Relaxed structures: Na3Sb

Films of Na3Sb with (0001) faces were cut to different thicknesses. Each has the bulk's composition, and bare surfaces. The in-plane lattice was held at the bulk's, and all atoms relaxed.

The (0001) surface of Na3Sb (P63/mmc), 4.8 Å film, relaxed in r2SCAN (VASP):
4
Lattice="5.3197 0 0 -2.6599 4.607 0 0 0 16.1899" pbc="T T F"
Na 2.66 1.536 6.589
Na 0 0 8.095
Sb 0 3.071 8.095
Na 2.66 1.536 9.601

The (0001) surface of Na3Sb (P63/mmc), 4.8 Å film, relaxed in PBE (Quantum ESPRESSO):
4
Lattice="5.3644 0 0 -2.6822 4.6457 0 0 0 16.1899" pbc="T T F"
Na 2.682 1.549 6.573
Na 0 0 8.095
Sb 0 3.097 8.095
Na 2.682 1.549 9.617

The (0001) surface of Na3Sb (P63/mmc), 9.5 Å film, relaxed in r2SCAN (VASP):
8
Lattice="5.3197 0 0 -2.6599 4.607 0 0 0 20.9548" pbc="T T F"
Na 2.66 1.536 6.656
Sb 0 3.071 8.037
Na 0 0 8.175
Na 2.66 1.536 9.745
Na 0 3.071 11.209
Na 0 0 12.78
Sb 2.66 1.536 12.918
Na 0 3.071 14.299

The (0001) surface of Na3Sb (P63/mmc), 9.5 Å film, relaxed in PBE (Quantum ESPRESSO):
8
Lattice="5.3644 0 0 -2.6822 4.6457 0 0 0 20.9548" pbc="T T F"
Na 2.682 1.549 6.651
Sb 0 3.097 8.004
Na 0 0 8.156
Na 2.682 1.549 9.766
Na 0 3.097 11.189
Na 0 0 12.799
Sb 2.682 1.549 12.951
Na 0 3.097 14.304

The (0001) surface of Na3Sb (P63/mmc), 14.3 Å film, relaxed in r2SCAN (VASP):
12
Lattice="5.3197 0 0 -2.6599 4.607 0 0 0 25.7196" pbc="T T F"
Na 2.66 1.536 6.656
Na 0 0 8.147
Sb 0 3.071 8.051
Na 2.66 1.536 9.728
Na 0 3.071 11.259
Na 0 0 12.86
Sb 2.66 1.536 12.86
Na 0 3.071 14.46
Na 2.66 1.536 15.992
Na 0 0 17.573
Sb 0 3.071 17.669
Na 2.66 1.536 19.063

The (0001) surface of Na3Sb (P63/mmc), 14.3 Å film, relaxed in PBE (Quantum ESPRESSO):
12
Lattice="5.3644 0 0 -2.6822 4.6457 0 0 0 25.7196" pbc="T T F"
Na 2.682 1.549 6.617
Sb 0 3.097 8.009
Na 0 0 8.164
Na 2.682 1.549 9.723
Na 0 3.097 11.239
Na 0 0 12.86
Sb 2.682 1.549 12.86
Na 0 3.097 14.481
Na 2.682 1.549 15.997
Na 0 0 17.556
Sb 0 3.097 17.711
Na 2.682 1.549 19.102

The (0001) surface of Na3Sb (P63/mmc), 19.1 Å film, relaxed in r2SCAN (VASP):
16
Lattice="5.3197 0 0 -2.6599 4.607 0 0 0 30.4845" pbc="T T F"
Na 2.66 1.536 6.638
Sb 0 3.071 8.045
Na 0 0 8.162
Na 2.66 1.536 9.716
Na 0 3.071 11.253
Na 0 0 12.861
Sb 2.66 1.536 12.867
Na 0 3.071 14.452
Na 2.66 1.536 16.032
Na 0 0 17.624
Sb 0 3.071 17.618
Na 2.66 1.536 19.232
Na 0 3.071 20.769
Na 0 0 22.322
Sb 2.66 1.536 22.439
Na 0 3.071 23.846

The (0001) surface of Na3Sb (P63/mmc), 19.1 Å film, relaxed in PBE (Quantum ESPRESSO):
16
Lattice="5.3644 0 0 -2.6822 4.6457 0 0 0 30.4845" pbc="T T F"
Na 2.682 1.549 6.612
Sb 0 3.097 7.995
Na 0 0 8.133
Na 2.682 1.549 9.723
Na 0 3.097 11.217
Na 0 0 12.865
Sb 2.682 1.549 12.866
Na 0 3.097 14.444
Na 2.682 1.549 16.041
Na 0 0 17.619
Sb 0 3.097 17.618
Na 2.682 1.549 19.267
Na 0 3.097 20.762
Na 0 0 22.352
Sb 2.682 1.549 22.489
Na 0 3.097 23.872
